Relaxed structures: TiCu2Al3

In TiCu2Al3, every Cu atom was replaced by Ru, Rh or Ag. Each began in the structure of TiCu2Al3, and the atoms and the lattice relaxed within its symmetry.

TiCu2Al3 (Pm), relaxed in PBEsol (our DFT code):
{"group": "Pm", "cell": {"a": 4.191, "b": 3.019, "c": 6.843, "beta": 102.76}, "sites": [["Al", "1a", 0.3499, 0, 0.7077], ["Al", "1a", 0.946, 0, 0.9884], ["Al", "1b", 0.2223, 0.5, 0.346], ["Cu", "1a", 0.708, 0, 0.3046], ["Cu", "1b", 0.4481, 0.5, 0.0136], ["Ti", "1b", 0.8257, 0.5, 0.6397]]}

TiCu2Al3 (Pm), relaxed in optPBE-vdW (VASP):
{"group": "Pm", "cell": {"a": 4.245, "b": 3.072, "c": 6.938, "beta": 102.63}, "sites": [["Al", "1a", 0.3488, 0, 0.7056], ["Al", "1a", 0.9436, 0, 0.9881], ["Al", "1b", 0.2247, 0.5, 0.346], ["Cu", "1a", 0.7128, 0, 0.3063], ["Cu", "1b", 0.4439, 0.5, 0.0125], ["Ti", "1b", 0.8261, 0.5, 0.6414]]}

TiCu2Al3 (Pm), relaxed in LDA (VASP):
{"group": "Pm", "cell": {"a": 4.15, "b": 2.996, "c": 6.783, "beta": 102.72}, "sites": [["Al", "1a", 0.3499, 0, 0.7082], ["Al", "1a", 0.9459, 0, 0.9882], ["Al", "1b", 0.2226, 0.5, 0.346], ["Cu", "1a", 0.7079, 0, 0.3042], ["Cu", "1b", 0.4482, 0.5, 0.014], ["Ti", "1b", 0.8255, 0.5, 0.6393]]}

TiCu2Al3 (Pm), relaxed in r2SCAN+SOC (our DFT code):
{"group": "Pm", "cell": {"a": 4.208, "b": 3.02, "c": 6.863, "beta": 102.99}, "sites": [["Al", "1a", 0.3496, 0, 0.7072], ["Al", "1a", 0.9489, 0, 0.9899], ["Al", "1b", 0.2203, 0.5, 0.3458], ["Cu", "1a", 0.7056, 0, 0.3042], ["Cu", "1b", 0.4501, 0.5, 0.0121], ["Ti", "1b", 0.8256, 0.5, 0.6409]]}

TiCu2Al3 (Pm), relaxed in HSE06 (our DFT code):
{"group": "Pm", "cell": {"a": 4.227, "b": 3.008, "c": 6.975, "beta": 103.03}, "sites": [["Al", "1a", 0.3486, 0, 0.705], ["Al", "1a", 0.9464, 0, 0.9869], ["Al", "1b", 0.2222, 0.5, 0.3485], ["Cu", "1a", 0.707, 0, 0.3044], ["Cu", "1b", 0.4492, 0.5, 0.0119], ["Ti", "1b", 0.8266, 0.5, 0.6432]]}

TiRu2Al3 (Pm), relaxed in PBEsol (our DFT code):
{"group": "Pm", "cell": {"a": 4.305, "b": 3.092, "c": 6.778, "beta": 104.97}, "sites": [["Al", "1a", 0.3625, 0, 0.6572], ["Al", "1a", 0.8787, 0, 0.0204], ["Al", "1b", 0.2514, 0.5, 0.3138], ["Ru", "1a", 0.7704, 0, 0.376], ["Ru", "1b", 0.3651, 0.5, 0.9582], ["Ti", "1b", 0.8719, 0.5, 0.6744]]}

TiRu2Al3 (Pm), relaxed in LDA (VASP):
{"group": "Pm", "cell": {"a": 4.27, "b": 3.073, "c": 6.737, "beta": 104.82}, "sites": [["Al", "1a", 0.3623, 0, 0.6568], ["Al", "1a", 0.8775, 0, 0.0205], ["Al", "1b", 0.2526, 0.5, 0.3133], ["Ru", "1a", 0.7716, 0, 0.3769], ["Ru", "1b", 0.3644, 0.5, 0.9576], ["Ti", "1b", 0.8716, 0.5, 0.675]]}

TiRu2Al3 (Pm), relaxed in r2SCAN+SOC (our DFT code):
{"group": "Pm", "cell": {"a": 4.328, "b": 3.103, "c": 6.798, "beta": 105.36}, "sites": [["Al", "1a", 0.364, 0, 0.6577], ["Al", "1a", 0.8791, 0, 0.0205], ["Al", "1b", 0.2496, 0.5, 0.3145], ["Ru", "1a", 0.769, 0, 0.3748], ["Ru", "1b", 0.3649, 0.5, 0.9584], ["Ti", "1b", 0.8734, 0.5, 0.674]]}

TiRu2Al3 (Pm), relaxed in HSE06 (our DFT code):
{"group": "Pm", "cell": {"a": 4.305, "b": 3.105, "c": 6.786, "beta": 104.52}, "sites": [["Al", "1a", 0.3631, 0, 0.6561], ["Al", "1a", 0.8749, 0, 0.0236], ["Al", "1b", 0.2534, 0.5, 0.3112], ["Ru", "1a", 0.773, 0, 0.381], ["Ru", "1b", 0.3596, 0.5, 0.9525], ["Ti", "1b", 0.876, 0.5, 0.6755]]}

TiRh2Al3 (Pm), relaxed in PBEsol (our DFT code):
{"group": "Pm", "cell": {"a": 4.386, "b": 3.0, "c": 6.847, "beta": 106.13}, "sites": [["Al", "1a", 0.3599, 0, 0.6688], ["Al", "1a", 0.8789, 0, 0.0099], ["Al", "1b", 0.2662, 0.5, 0.3249], ["Rh", "1a", 0.7804, 0, 0.356], ["Rh", "1b", 0.3645, 0.5, 0.9744], ["Ti", "1b", 0.85, 0.5, 0.666]]}

TiRh2Al3 (Pm), relaxed in LDA (VASP):
{"group": "Pm", "cell": {"a": 4.354, "b": 2.974, "c": 6.808, "beta": 106.16}, "sites": [["Al", "1a", 0.359, 0, 0.6688], ["Al", "1a", 0.8781, 0, 0.0097], ["Al", "1b", 0.268, 0.5, 0.3248], ["Rh", "1a", 0.782, 0, 0.3561], ["Rh", "1b", 0.364, 0.5, 0.9745], ["Ti", "1b", 0.849, 0.5, 0.6662]]}

TiRh2Al3 (Pm), relaxed in r2SCAN+SOC (our DFT code):
{"group": "Pm", "cell": {"a": 4.404, "b": 3.014, "c": 6.852, "beta": 106.07}, "sites": [["Al", "1a", 0.3621, 0, 0.6678], ["Al", "1a", 0.8784, 0, 0.011], ["Al", "1b", 0.2642, 0.5, 0.3247], ["Rh", "1a", 0.7793, 0, 0.3567], ["Rh", "1b", 0.3639, 0.5, 0.973], ["Ti", "1b", 0.8521, 0.5, 0.6668]]}

TiRh2Al3 (Pm), relaxed in HSE06 (our DFT code):
{"group": "Pm", "cell": {"a": 4.392, "b": 3.007, "c": 6.839, "beta": 105.66}, "sites": [["Al", "1a", 0.3627, 0, 0.6672], ["Al", "1a", 0.8733, 0, 0.0118], ["Al", "1b", 0.2687, 0.5, 0.3227], ["Rh", "1a", 0.7839, 0, 0.3594], ["Rh", "1b", 0.3588, 0.5, 0.9702], ["Ti", "1b", 0.8526, 0.5, 0.6685]]}

TiAg2Al3 (Pm), relaxed in PBEsol (our DFT code):
{"group": "Pm", "cell": {"a": 4.361, "b": 3.136, "c": 7.202, "beta": 101.97}, "sites": [["Ag", "1a", 0.7297, 0, 0.3166], ["Ag", "1b", 0.4295, 0.5, 0.0048], ["Al", "1a", 0.3434, 0, 0.6903], ["Al", "1a", 0.9288, 0, 0.9775], ["Al", "1b", 0.2375, 0.5, 0.3566], ["Ti", "1b", 0.8312, 0.5, 0.6542]]}

TiAg2Al3 (Pm), relaxed in optPBE-vdW (VASP):
{"group": "Pm", "cell": {"a": 4.416, "b": 3.172, "c": 7.386, "beta": 101.39}, "sites": [["Ag", "1a", 0.738, 0, 0.3139], ["Ag", "1b", 0.4189, 0.5, 0.0079], ["Al", "1a", 0.3453, 0, 0.6916], ["Al", "1a", 0.9168, 0, 0.9696], ["Al", "1b", 0.2477, 0.5, 0.365], ["Ti", "1b", 0.8333, 0.5, 0.6521]]}

TiAg2Al3 (Pm), relaxed in LDA (VASP):
{"group": "Pm", "cell": {"a": 4.314, "b": 3.115, "c": 7.133, "beta": 101.81}, "sites": [["Ag", "1a", 0.7298, 0, 0.3161], ["Ag", "1b", 0.4289, 0.5, 0.0056], ["Al", "1a", 0.3439, 0, 0.6912], ["Al", "1a", 0.9279, 0, 0.9766], ["Al", "1b", 0.238, 0.5, 0.3571], ["Ti", "1b", 0.8315, 0.5, 0.6534]]}

TiAg2Al3 (Pm), relaxed in r2SCAN+SOC (our DFT code):
{"group": "Pm", "cell": {"a": 4.399, "b": 3.133, "c": 7.246, "beta": 102.39}, "sites": [["Ag", "1a", 0.7295, 0, 0.317], ["Ag", "1b", 0.4313, 0.5, 0.0029], ["Al", "1a", 0.3412, 0, 0.6883], ["Al", "1a", 0.932, 0, 0.9798], ["Al", "1b", 0.2364, 0.5, 0.356], ["Ti", "1b", 0.8296, 0.5, 0.6561]]}

TiAg2Al3 (Pm), relaxed in HSE06 (our DFT code):
{"group": "Pm", "cell": {"a": 4.407, "b": 3.097, "c": 7.395, "beta": 102.16}, "sites": [["Ag", "1a", 0.7327, 0, 0.3138], ["Ag", "1b", 0.4249, 0.5, 0.0061], ["Al", "1a", 0.3448, 0, 0.6911], ["Al", "1a", 0.9206, 0, 0.971], ["Al", "1b", 0.2442, 0.5, 0.3645], ["Ti", "1b", 0.8327, 0.5, 0.6535]]}

TiAg2Al3 (Pm), held on the lattice of TiCu2Al3, relaxed in r2SCAN (our DFT code):
{"group": "Pm", "cell": {"a": 4.208, "b": 3.021, "c": 6.863, "beta": 103.0}, "sites": [["Ag", "1a", 0.724, 0, 0.322], ["Ag", "1b", 0.4392, 0.5, 0.9992], ["Al", "1a", 0.3372, 0, 0.6818], ["Al", "1a", 0.943, 0, 0.9875], ["Al", "1b", 0.2278, 0.5, 0.349], ["Ti", "1b", 0.8287, 0.5, 0.6606]]}

TiAg2Al3 (Pm), held on the lattice of TiCu2Al3, relaxed in PBEsol (our DFT code):
{"group": "Pm", "cell": {"a": 4.191, "b": 3.019, "c": 6.842, "beta": 102.75}, "sites": [["Ag", "1a", 0.7263, 0, 0.3215], ["Ag", "1b", 0.4363, 0.5, 0.0008], ["Al", "1a", 0.3387, 0, 0.6834], ["Al", "1a", 0.9387, 0, 0.9852], ["Al", "1b", 0.2304, 0.5, 0.3498], ["Ti", "1b", 0.8295, 0.5, 0.6593]]}

TiAg2Al3 (Pm), held on the lattice of TiCu2Al3, relaxed in LDA (VASP):
{"group": "Pm", "cell": {"a": 4.15, "b": 2.996, "c": 6.783, "beta": 102.72}, "sites": [["Ag", "1a", 0.7272, 0, 0.3214], ["Ag", "1b", 0.4355, 0.5, 0.0012], ["Al", "1a", 0.3389, 0, 0.684], ["Al", "1a", 0.9376, 0, 0.9844], ["Al", "1b", 0.2314, 0.5, 0.3502], ["Ti", "1b", 0.8294, 0.5, 0.6588]]}

TiAg2Al3 (Pm), held on the lattice of TiCu2Al3, relaxed in r2SCAN+SOC (our DFT code):
{"group": "Pm", "cell": {"a": 4.208, "b": 3.02, "c": 6.863, "beta": 103.0}, "sites": [["Ag", "1a", 0.7242, 0, 0.3219], ["Ag", "1b", 0.439, 0.5, 0.9992], ["Al", "1a", 0.3373, 0, 0.6819], ["Al", "1a", 0.9429, 0, 0.9875], ["Al", "1b", 0.2279, 0.5, 0.349], ["Ti", "1b", 0.8287, 0.5, 0.6605]]}

TiAg2Al3 (Pm), held on the lattice of TiCu2Al3, relaxed in HSE06 (our DFT code):
{"group": "Pm", "cell": {"a": 4.225, "b": 3.014, "c": 6.967, "beta": 103.01}, "sites": [["Ag", "1a", 0.7265, 0, 0.3199], ["Ag", "1b", 0.4363, 0.5, 0.0007], ["Al", "1a", 0.3379, 0, 0.6833], ["Al", "1a", 0.9377, 0, 0.9834], ["Al", "1b", 0.2327, 0.5, 0.353], ["Ti", "1b", 0.8289, 0.5, 0.6597]]}
